Computed properties of ZrIrPtAu (Pmmm)

ZrIrPtAu was derived from TiIrPtNi (Pmmm) by replacing Ni by Au, then replacing Ti by Zr.

The geometry is from r2SCAN (500 eV cutoff) under symmetry constraints. Values from the hybrid HSE06, PBEsol and the machine-learned potential PET-OMat-S follow a separate relaxation.

Computing times, on virtual CPUs of a shared Intel Xeon server
Method | k-points | One run
r2SCAN | 10×10×10 | 1.7 min on 1 CPU
PBEsol | 10×10×10 | 83 s on 1 CPU
r2SCAN (second run) | 10×10×10 | 76 s on 1 CPU
HSE06 | 8×8×8 | 62 s on 4 CPUs
PET-OMat-S | n/a | under 1 s on 1 CPU
One run is the wall time to compute the 4-atom cell from scratch, at fixed geometry with those k-points, plus any analysis of its bands, orbitals and charges, which differs between methods.

HSE06 tends to make a metal's bands too wide and its moments too large, so a GGA is often nearer to measurement. The density of states is a broadened average over interpolated bands, and can be 20% or more from the value at the Fermi level itself.

Property | r2SCAN | HSE06 | PBEsol | PET-OMat-S
Formation energy (eV/atom) | −0.750 | −0.812 | −0.720 | −0.708
Volume per atom (Å³) | 16.49 | 16.34 | 16.18 | 16.79
Bulk modulus (GPa) | n/a | 233 | 239 | 205
Density of states at E_F (states/eV per atom) | 0.12 | 0.09 | 0.12 | n/a
Shear modulus (GPa) | n/a | 108 | 110 | 88
Debye temperature from elasticity (K) | n/a | 329 | 332 | 298
Highest phonon at Γ (cm⁻¹) | 185 | 186 | 190 | 177

It has no band gap in r2SCAN. It has none in HSE06 either.

At 0 K, r2SCAN finds no imaginary vibration at the zone centre.

Orthorhombic, Pmmm (No. 47), with a = 3.878 Å, b = 4.054 Å, c = 4.196 Å
Zr 1a (0, 0, 0)
Au 1g (0, 1/2, 1/2)
Ir 1f (1/2, 1/2, 0)
Pt 1d (1/2, 0, 1/2)